Trigonal Rh3Pd2 from first principles

The starting structure is a calculated one from the Alexandria database (agm005529808).

We optimised the atoms and lattice with plane-wave r2SCAN in VASP, keeping the symmetry. For comparison we relaxed it with PBEsol (VASP) and the machine-learned potential SevenNet-l3i5.

Computing times, on virtual CPUs of a shared Intel Xeon server
Method | k-points | One run
r2SCAN (VASP) | 16×16×16 | 2.9 min on 12 CPUs
PBEsol (VASP) | 16×16×16 | 91 s on 4 CPUs
TM (VASP) | 16×16×16 | 2.5 min on 6 CPUs
SevenNet-l3i5 | n/a | under 1 s on 1 CPU
One run is the wall time to compute the 5-atom cell from scratch, at fixed geometry with those k-points, plus any analysis of its bands, orbitals and charges, which differs between methods.

The density of states is a broadened average over interpolated bands, and can be 20% or more from the value at the Fermi level itself.

Property | r2SCAN | PBEsol | SevenNet-l3i5
Formation energy (eV/atom) | 0.024 | 0.023 | 0.031
Volume per atom (Å³) | 14.24 | 13.90 | 14.77
Bulk modulus (GPa) | n/a | n/a | 205
Density of states at E_F (states/eV per atom) | 1.43 | 1.47 | n/a

It has no band gap in r2SCAN, and the states at the Fermi level are mainly Rh d and Pd d.

At 0 K, SevenNet-l3i5 finds no imaginary vibration in a supercell of 80 atoms. In r2SCAN it is unstable against its elements.

The crystal is trigonal (R-3m). Its primitive cell in JSON:
{"lattice_angstrom": [[-1.3603, 2.3561, 0.0], [1.3603, 2.3561, 0.0], [-1.3603, -0.7854, -11.1048]], "species": ["Rh", "Rh", "Rh", "Pd", "Pd"], "fractional": [[0.0, 0.0, 0.0], [0.3976, 0.2047, 0.8071], [0.6024, 0.7953, 0.1929], [0.2013, 0.5973, 0.396], [0.7987, 0.4027, 0.604]]}